Relaxed structures: In2O3

In In2O3, one In atom in 12 was replaced by Cu or Au. All runs used one cell of 30 atoms, in which the atoms and the lattice relaxed.

Cu substituting for In in In2O3 (R-3c), 1 in 12, spin-polarized, relaxed in HSE06:
30
Lattice="-2.7256 -4.7208 0 2.7256 -4.7208 0 0 0 14.4626" pbc="T T T"
In 0 -6.294 0.306
O -0.814 -4.552 1.188
O 1.624 -3.15 1.188
O -0.809 -1.74 1.188
In 0 0 2.098
In 0 -3.147 2.76
O 1.108 -4.718 3.638
O -1.914 -3.321 3.638
O 0.806 -1.403 3.638
In 0 -6.294 4.522
In 0 0 5.229
O -0.815 -7.681 6.067
O 1.608 -6.307 6.067
O -0.793 -4.896 6.067
In 0 -3.147 6.922
In 0 -6.294 7.673
O 0.941 -4.548 8.479
O -1.684 -3.262 8.479
O 0.743 -1.632 8.479
Cu 0 0 9.413
In 0 -3.147 9.932
O -0.772 -8.071 10.76
O 1.925 -6.075 10.76
O -1.153 -4.737 10.76
In 0 -6.294 11.638
In 0 0 12.348
O 0.823 -7.686 13.196
O -1.617 -6.311 13.196
O 0.794 -4.886 13.196
In 0 -3.147 14.113

Cu substituting for In in In2O3 (R-3c), 1 in 12, spin-polarized, relaxed in PBEsol:
30
Lattice="-2.737 -4.7406 0 2.737 -4.7406 0 0 0 14.4325" pbc="T T T"
In 0 -6.321 0.314
O -0.814 -4.565 1.186
O 1.624 -3.163 1.186
O -0.81 -1.753 1.186
In 0 0 2.085
In 0 -3.16 2.764
O 1.12 -4.737 3.632
O -1.925 -3.342 3.632
O 0.805 -1.402 3.632
In 0 -6.321 4.501
In 0 0 5.23
O -0.814 -7.706 6.054
O 1.607 -6.333 6.054
O -0.793 -4.923 6.054
In 0 -3.16 6.902
In 0 -6.321 7.664
O 0.94 -4.56 8.457
O -1.682 -3.275 8.457
O 0.742 -1.647 8.457
Cu 0 0 9.382
In 0 -3.16 9.921
O -0.776 -8.108 10.741
O 1.936 -6.099 10.741
O -1.16 -4.755 10.741
In 0 -6.321 11.603
In 0 0 12.328
O 0.823 -7.713 13.169
O -1.617 -6.337 13.169
O 0.794 -4.912 13.169
In 0 -3.16 14.074

Cu substituting for In in In2O3 (R-3c), 1 in 12, spin-polarized, relaxed in r2SCAN:
30
Lattice="-2.7339 -4.7352 0 2.7339 -4.7352 0 0 0 14.4614" pbc="T T T"
In 0 -6.314 0.309
O -0.815 -4.564 1.189
O 1.626 -3.16 1.189
O -0.811 -1.747 1.189
In 0 0 2.095
In 0 -3.157 2.763
O 1.114 -4.732 3.639
O -1.921 -3.334 3.639
O 0.807 -1.405 3.639
In 0 -6.314 4.517
In 0 0 5.233
O -0.816 -7.701 6.066
O 1.61 -6.326 6.066
O -0.794 -4.913 6.066
In 0 -3.157 6.92
In 0 -6.314 7.673
O 0.941 -4.558 8.475
O -1.684 -3.271 8.475
O 0.743 -1.642 8.475
Cu 0 0 9.404
In 0 -3.157 9.937
O -0.775 -8.095 10.763
O 1.931 -6.094 10.763
O -1.155 -4.751 10.763
In 0 -6.314 11.635
In 0 0 12.347
O 0.824 -7.708 13.196
O -1.62 -6.33 13.196
O 0.795 -4.903 13.196
In 0 -3.157 14.109

Au substituting for In in In2O3 (R-3c), 1 in 12, spin-polarized, relaxed in HSE06:
30
Lattice="-2.7484 -4.7603 0 2.7484 -4.7603 0 0 0 14.5773" pbc="T T T"
In 0 -6.347 0.354
O -0.818 -4.587 1.212
O 1.633 -3.175 1.212
O -0.815 -1.758 1.212
In 0 0 2.092
In 0 -3.174 2.774
O 1.116 -4.76 3.638
O -1.932 -3.347 3.638
O 0.816 -1.414 3.638
In 0 -6.347 4.508
In 0 0 5.209
O -0.817 -7.757 6.057
O 1.63 -6.35 6.057
O -0.812 -4.934 6.057
In 0 -3.174 6.918
In 0 -6.347 7.625
O 0.8 -4.585 8.488
O -1.622 -3.161 8.488
O 0.822 -1.775 8.488
Au 0 0 9.446
In 0 -3.174 10.013
O -1.093 -4.743 10.96
O 1.906 -3.335 10.96
O -0.813 -1.442 10.96
In 0 -6.347 11.823
In 0 0 12.498
O 0.816 -7.761 13.366
O -1.633 -6.346 13.366
O 0.817 -4.934 13.366
In 0 -3.174 14.238

Au substituting for In in In2O3 (R-3c), 1 in 12, spin-polarized, relaxed in PBEsol:
30
Lattice="-2.7596 -4.7798 0 2.7596 -4.7798 0 0 0 14.5485" pbc="T T T"
In 0 -6.373 0.363
O -0.818 -4.599 1.209
O 1.633 -3.189 1.209
O -0.814 -1.771 1.209
In 0 0 2.079
In 0 -3.187 2.777
O 1.128 -4.779 3.632
O -1.943 -3.367 3.632
O 0.815 -1.414 3.632
In 0 -6.373 4.488
In 0 0 5.209
O -0.817 -7.782 6.045
O 1.628 -6.376 6.045
O -0.812 -4.961 6.045
In 0 -3.187 6.892
In 0 -6.373 7.618
O 0.805 -4.596 8.471
O -1.623 -3.179 8.471
O 0.818 -1.784 8.471
Au 0 0 9.42
In 0 -3.187 10.001
O -1.105 -4.761 10.94
O 1.916 -3.356 10.94
O -0.811 -1.443 10.94
In 0 -6.373 11.79
In 0 0 12.484
O 0.816 -7.786 13.338
O -1.632 -6.373 13.338
O 0.816 -4.959 13.338
In 0 -3.187 14.202

Au substituting for In in In2O3 (R-3c), 1 in 12, spin-polarized, relaxed in r2SCAN:
30
Lattice="-2.7573 -4.7758 0 2.7573 -4.7758 0 0 0 14.577" pbc="T T T"
In 0 -6.368 0.358
O -0.819 -4.599 1.213
O 1.635 -3.186 1.213
O -0.816 -1.767 1.213
In 0 0 2.086
In 0 -3.184 2.776
O 1.123 -4.775 3.637
O -1.939 -3.36 3.637
O 0.817 -1.416 3.637
In 0 -6.368 4.502
In 0 0 5.209
O -0.818 -7.78 6.055
O 1.632 -6.37 6.055
O -0.814 -4.953 6.055
In 0 -3.184 6.911
In 0 -6.368 7.622
O 0.791 -4.596 8.485
O -1.619 -3.163 8.485
O 0.827 -1.792 8.485
Au 0 0 9.433
In 0 -3.184 10.019
O -1.095 -4.756 10.969
O 1.909 -3.346 10.969
O -0.814 -1.45 10.969
In 0 -6.368 11.823
In 0 0 12.499
O 0.816 -7.785 13.369
O -1.635 -6.366 13.369
O 0.82 -4.952 13.369
In 0 -3.184 14.234
